Relaxed structures: TiHf2NbC4

One point defect at a time was put into TiHf2NbC4: Hf-on-Nb antisite; Hf vacancy (site 2 of 2). The perfect cell has 32 atoms. Its lattice was held, and the atoms relaxed.

A neutral Hf-on-Nb antisite in TiHf2NbC4 (P2/m), 32-atom cell, relaxed in r2SCAN:
{"group": "C2/m", "cell": {"a": 12.798, "b": 6.404, "c": 9.039, "beta": 90.1}, "sites": [["C", "4i", 0.0037, 0, 0.2504], ["C", "4i", 0.0038, 0.5, 0.2477], ["C", "4i", 0.2461, 0.5, 0.2534], ["C", "4i", 0.2464, 0, 0.2534], ["C", "8j", 0.1237, 0.2533, 0.0037], ["C", "8j", 0.1277, 0.2501, 0.4963], ["Hf", "2a", 0, 0, 0], ["Hf", "2c", 0, 0, 0.5], ["Hf", "2d", 0, 0.5, 0.5], ["Hf", "4i", 0.2496, 0, 0.0001], ["Hf", "8j", 0.1251, 0.2504, 0.7498], ["Nb", "2b", 0, 0.5, 0], ["Nb", "4i", 0.2497, 0, 0.4998], ["Ti", "8j", 0.125, 0.2508, 0.2502]]}

A neutral Hf-on-Nb antisite in TiHf2NbC4 (P2/m), 32-atom cell, relaxed in PBEsol:
{"group": "C2/m", "cell": {"a": 12.707, "b": 6.359, "c": 8.976, "beta": 90.07}, "sites": [["C", "4i", 0.0041, 0, 0.2504], ["C", "4i", 0.0042, 0.5, 0.2477], ["C", "4i", 0.2457, 0.5, 0.2534], ["C", "4i", 0.2461, 0, 0.2534], ["C", "8j", 0.1237, 0.2534, 0.0041], ["C", "8j", 0.1278, 0.25, 0.4959], ["Hf", "2a", 0, 0, 0], ["Hf", "2c", 0, 0, 0.5], ["Hf", "2d", 0, 0.5, 0.5], ["Hf", "4i", 0.2494, 0, 0.0001], ["Hf", "8j", 0.1251, 0.2505, 0.7497], ["Nb", "2b", 0, 0.5, 0], ["Nb", "4i", 0.2497, 0, 0.4998], ["Ti", "8j", 0.1251, 0.2508, 0.2503]]}

A neutral Hf vacancy (site 2 of 2) in TiHf2NbC4 (P2/m), 32-atom cell, relaxed in r2SCAN:
{"group": "C2/m", "cell": {"a": 12.798, "b": 6.404, "c": 9.039, "beta": 90.1}, "sites": [["C", "4i", 0.003, 0.5, 0.7496], ["C", "4i", 0.0056, 0, 0.7382], ["C", "4i", 0.2469, 0, 0.7551], ["C", "4i", 0.249, 0, 0.2451], ["C", "8j", 0.1214, 0.2521, 0.501], ["C", "8j", 0.133, 0.2598, 0.9936], ["Hf", "2b", 0, 0.5, 0], ["Hf", "4i", 0.2491, 0.5, 0.5015], ["Hf", "8j", 0.1224, 0.2467, 0.2452], ["Nb", "8j", 0.1248, 0.2448, 0.7576], ["Ti", "2c", 0, 0, 0.5], ["Ti", "2d", 0, 0.5, 0.5], ["Ti", "4i", 0.2464, 0, 0.0004]]}

A neutral Hf vacancy (site 2 of 2) in TiHf2NbC4 (P2/m), 32-atom cell, relaxed in PBEsol:
{"group": "C2/m", "cell": {"a": 12.707, "b": 6.359, "c": 8.976, "beta": 90.07}, "sites": [["C", "4i", 0.0032, 0.5, 0.7486], ["C", "4i", 0.0054, 0, 0.739], ["C", "4i", 0.2474, 0, 0.755], ["C", "4i", 0.2499, 0, 0.2449], ["C", "8j", 0.121, 0.2514, 0.5015], ["C", "8j", 0.1326, 0.2577, 0.9942], ["Hf", "2b", 0, 0.5, 0], ["Hf", "4i", 0.2494, 0.5, 0.5011], ["Hf", "8j", 0.1226, 0.2472, 0.2457], ["Nb", "8j", 0.125, 0.2461, 0.7558], ["Ti", "2c", 0, 0, 0.5], ["Ti", "2d", 0, 0.5, 0.5], ["Ti", "4i", 0.2458, 0, 0]]}
